Relaxed structures: CaLaIrZn

In CaLaIrZn, every Zn atom was replaced by Cu, Ga or In. Each began in the structure of CaLaIrZn, and the atoms and the lattice relaxed within its symmetry.

CaLaIrZn (Amm2), relaxed in MS1 (VASP):
{"group": "Amm2", "cell": {"a": 4.112, "b": 4.165, "c": 11.498}, "sites": [["Ca", "2a", 0, 0, 0.0006], ["Ir", "2a", 0, 0, 0.2823], ["La", "2b", 0.5, 0, 0.7207], ["Zn", "2b", 0.5, 0, 0.4182]]}

CaLaIrZn (Amm2), relaxed in r2SCAN+SOC (our DFT code):
{"group": "Amm2", "cell": {"a": 4.136, "b": 4.18, "c": 11.384}, "sites": [["Ca", "2a", 0, 0, 0.9993], ["Ir", "2a", 0, 0, 0.2831], ["La", "2b", 0.5, 0, 0.719], ["Zn", "2b", 0.5, 0, 0.4204]]}

CaLaIrZn (Amm2), relaxed in BLYP (SIESTA):
{"group": "Amm2", "cell": {"a": 4.221, "b": 4.246, "c": 11.436}, "sites": [["Ca", "2a", 0, 0, 0.0006], ["Ir", "2a", 0, 0, 0.2781], ["La", "2b", 0.5, 0, 0.7188], ["Zn", "2b", 0.5, 0, 0.4243]]}

CaLaIrCu (Amm2), relaxed in MS1 (VASP):
{"group": "Amm2", "cell": {"a": 4.096, "b": 4.09, "c": 11.233}, "sites": [["Ca", "2a", 0, 0, 0.0017], ["Cu", "2b", 0.5, 0, 0.5801], ["Ir", "2a", 0, 0, 0.7157], ["La", "2b", 0.5, 0, 0.2808]]}

CaLaIrCu (Amm2), relaxed in r2SCAN+SOC (our DFT code):
{"group": "Amm2", "cell": {"a": 4.125, "b": 4.099, "c": 11.147}, "sites": [["Ca", "2a", 0, 0, 0.0027], ["Cu", "2b", 0.5, 0, 0.5777], ["Ir", "2a", 0, 0, 0.7153], ["La", "2b", 0.5, 0, 0.2826]]}

CaLaIrCu (Amm2), relaxed in HSE06 (our DFT code):
{"group": "Amm2", "cell": {"a": 4.164, "b": 4.068, "c": 11.239}, "sites": [["Ca", "2a", 0, 0, 0.002], ["Cu", "2b", 0.5, 0, 0.5766], ["Ir", "2a", 0, 0, 0.7193], ["La", "2b", 0.5, 0, 0.2803]]}

CaLaIrCu (Amm2), relaxed in BLYP (SIESTA):
{"group": "Amm2", "cell": {"a": 4.23, "b": 4.161, "c": 11.191}, "sites": [["Ca", "2a", 0, 0, 0.0016], ["Cu", "2b", 0.5, 0, 0.5737], ["Ir", "2a", 0, 0, 0.7203], ["La", "2b", 0.5, 0, 0.2827]]}

CaLaIrGa (Amm2), relaxed in PBEsol (our DFT code):
{"group": "Amm2", "cell": {"a": 3.975, "b": 4.19, "c": 11.534}, "sites": [["Ca", "2a", 0, 0, 0.0034], ["Ga", "2b", 0.5, 0, 0.4206], ["Ir", "2a", 0, 0, 0.2789], ["La", "2b", 0.5, 0, 0.7189]]}

CaLaIrGa (Amm2), relaxed in MS1 (VASP):
{"group": "Amm2", "cell": {"a": 3.99, "b": 4.248, "c": 11.744}, "sites": [["Ca", "2a", 0, 0, 0.004], ["Ga", "2b", 0.5, 0, 0.4169], ["Ir", "2a", 0, 0, 0.2811], ["La", "2b", 0.5, 0, 0.7199]]}

CaLaIrGa (Amm2), relaxed in r2SCAN+SOC (our DFT code):
{"group": "Amm2", "cell": {"a": 4.023, "b": 4.265, "c": 11.616}, "sites": [["Ca", "2a", 0, 0, 0.002], ["Ga", "2b", 0.5, 0, 0.4193], ["Ir", "2a", 0, 0, 0.282], ["La", "2b", 0.5, 0, 0.7184]]}

CaLaIrGa (Amm2), relaxed in HSE06 (our DFT code):
{"group": "Amm2", "cell": {"a": 3.988, "b": 4.251, "c": 11.818}, "sites": [["Ca", "2a", 0, 0, 0.0052], ["Ga", "2b", 0.5, 0, 0.4177], ["Ir", "2a", 0, 0, 0.2791], ["La", "2b", 0.5, 0, 0.7198]]}

CaLaIrGa (Amm2), relaxed in BLYP (SIESTA):
{"group": "Amm2", "cell": {"a": 4.106, "b": 4.368, "c": 11.677}, "sites": [["Ca", "2a", 0, 0, 0.0031], ["Ga", "2b", 0.5, 0, 0.4234], ["Ir", "2a", 0, 0, 0.2773], ["La", "2b", 0.5, 0, 0.7181]]}

CaLaIrIn (Amm2), relaxed in PBEsol (our DFT code):
{"group": "Amm2", "cell": {"a": 3.942, "b": 4.253, "c": 12.418}, "sites": [["Ca", "2a", 0, 0, 0.0188], ["In", "2b", 0.5, 0, 0.4206], ["Ir", "2a", 0, 0, 0.263], ["La", "2b", 0.5, 0, 0.7194]]}

CaLaIrIn (Amm2), relaxed in MS1 (VASP):
{"group": "Amm2", "cell": {"a": 3.967, "b": 4.298, "c": 12.63}, "sites": [["Ca", "2a", 0, 0, 0.0185], ["In", "2b", 0.5, 0, 0.4179], ["Ir", "2a", 0, 0, 0.2649], ["La", "2b", 0.5, 0, 0.7205]]}

CaLaIrIn (Amm2), relaxed in r2SCAN+SOC (our DFT code):
{"group": "Amm2", "cell": {"a": 3.985, "b": 4.312, "c": 12.554}, "sites": [["Ca", "2a", 0, 0, 0.0178], ["In", "2b", 0.5, 0, 0.4199], ["Ir", "2a", 0, 0, 0.2644], ["La", "2b", 0.5, 0, 0.7197]]}

CaLaIrIn (Amm2), relaxed in HSE06 (our DFT code):
{"group": "Amm2", "cell": {"a": 3.975, "b": 4.313, "c": 12.645}, "sites": [["Ca", "2a", 0, 0, 0.02], ["In", "2b", 0.5, 0, 0.4182], ["Ir", "2a", 0, 0, 0.2635], ["La", "2b", 0.5, 0, 0.7201]]}

CaLaIrIn (Amm2), relaxed in BLYP (SIESTA):
{"group": "Amm2", "cell": {"a": 4.072, "b": 4.417, "c": 12.636}, "sites": [["Ca", "2a", 0, 0, 0.0187], ["In", "2b", 0.5, 0, 0.4237], ["Ir", "2a", 0, 0, 0.2607], ["La", "2b", 0.5, 0, 0.7188]]}
